Crystal record: Al4NPAs2 (R3m)

Al4NPAs2 was modelled from Ga4NPAs2 (R3m; itself made from GaP by substitution) by replacing Ga by Al.

PBE: plane-wave DFT (VASP), gave the structure
PET-OMat-S: machine-learned potential, relaxed for itself

Computing times, on virtual CPUs of a shared server
Method | k-points | One run
PBE (VASP) | 11×11×11 | 5.5 min on 1 CPU
PET-OMat-S | n/a | under 1 s on 1 CPU
One run is the wall time to compute the 8-atom cell from scratch, at fixed geometry with those k-points, plus any analysis of its bands, orbitals and charges, which differs between methods.

A machine-learned potential finds that this structure, once disturbed, distorts and gains at least 82 meV per atom. The formation energy's elemental references include orthorhombic P.

Trigonal, R3m (No. 160, hexagonal axes), with a = 3.792 Å, c = 37.362 Å
N 3a (0, 0, 0.9372)
P 3a (0, 0, 0.1944)
Al 3a (0, 0, 0.9879), 3a (0, 0, 0.2577), 3a (0, 0, 0.5053), 3a (0, 0, 0.7469)
As 3a (0, 0, 0.4394), 3a (0, 0, 0.6812)

Method | Formation energy (eV/atom) | Volume per atom (Å³) | Bulk modulus (GPa)
PBE | −0.457 | 19.39 | n/a
PET-OMat-S | −0.468 | 19.35 | 82

It has no band gap in PBE.

At 0 K, PET-OMat-S finds it unstable, with imaginary vibration in a supercell of 32 atoms (down to 109i cm⁻¹).